Relaxed structures: WMo3O12

Shear strain was applied to WMo3O12 between [100] and [001]. The strain is the decrease of the right angle between them, in hundredths of a radian. Indices refer to the conventional cell of the ordered crystal (Pm). Only the atoms relaxed in the strained cells.

WMo3O12 (Pm), +0.75% shear strain between [100] and [001], relaxed in rev-vdW-DF2 (VASP):
{"group": "Pm", "cell": {"a": 3.869, "b": 3.722, "c": 14.167, "beta": 90.32}, "sites": [["Mo", "1a", 0.5652, 0, 0.6033], ["Mo", "1a", 0.938, 0, 0.104], ["Mo", "1b", 0.4337, 0.5, 0.3976], ["O", "1a", 0.0015, 0, 0.9338], ["O", "1a", 0.0182, 0, 0.5861], ["O", "1a", 0.4847, 0, 0.0867], ["O", "1a", 0.5009, 0, 0.434], ["O", "1a", 0.5314, 0, 0.7215], ["O", "1a", 0.9734, 0, 0.2223], ["O", "1b", 0.0045, 0.5, 0.0659], ["O", "1b", 0.0273, 0.5, 0.776], ["O", "1b", 0.469, 0.5, 0.279], ["O", "1b", 0.4983, 0.5, 0.5656], ["O", "1b", 0.5209, 0.5, 0.9137], ["O", "1b", 0.9809, 0.5, 0.414], ["W", "1b", 0.0521, 0.5, 0.8966]]}

WMo3O12 (Pm), +1.5% shear strain between [100] and [001], relaxed in rev-vdW-DF2 (VASP):
{"group": "Pm", "cell": {"a": 3.869, "b": 3.722, "c": 14.167, "beta": 90.75}, "sites": [["Mo", "1a", 0.5656, 0, 0.6033], ["Mo", "1a", 0.9387, 0, 0.1039], ["Mo", "1b", 0.433, 0.5, 0.3976], ["O", "1a", 0.0012, 0, 0.9338], ["O", "1a", 0.0183, 0, 0.5863], ["O", "1a", 0.4851, 0, 0.0865], ["O", "1a", 0.5002, 0, 0.4341], ["O", "1a", 0.5331, 0, 0.7215], ["O", "1a", 0.9756, 0, 0.2223], ["O", "1b", 0.0052, 0.5, 0.066], ["O", "1b", 0.0253, 0.5, 0.776], ["O", "1b", 0.4669, 0.5, 0.279], ["O", "1b", 0.4986, 0.5, 0.5655], ["O", "1b", 0.5209, 0.5, 0.9139], ["O", "1b", 0.9804, 0.5, 0.4138], ["W", "1b", 0.0519, 0.5, 0.8967]]}

WMo3O12 (Pm), +2.25% shear strain between [100] and [001], relaxed in rev-vdW-DF2 (VASP):
{"group": "Pm", "cell": {"a": 3.869, "b": 3.722, "c": 14.167, "beta": 91.18}, "sites": [["Mo", "1a", 0.5659, 0, 0.6034], ["Mo", "1a", 0.9394, 0, 0.1039], ["Mo", "1b", 0.4323, 0.5, 0.3976], ["O", "1a", 0.0008, 0, 0.9337], ["O", "1a", 0.0183, 0, 0.5865], ["O", "1a", 0.4856, 0, 0.0862], ["O", "1a", 0.4995, 0, 0.4342], ["O", "1a", 0.5349, 0, 0.7216], ["O", "1a", 0.9778, 0, 0.2222], ["O", "1b", 0.006, 0.5, 0.066], ["O", "1b", 0.0233, 0.5, 0.776], ["O", "1b", 0.4648, 0.5, 0.279], ["O", "1b", 0.4988, 0.5, 0.5655], ["O", "1b", 0.5208, 0.5, 0.914], ["O", "1b", 0.98, 0.5, 0.4136], ["W", "1b", 0.0517, 0.5, 0.8967]]}
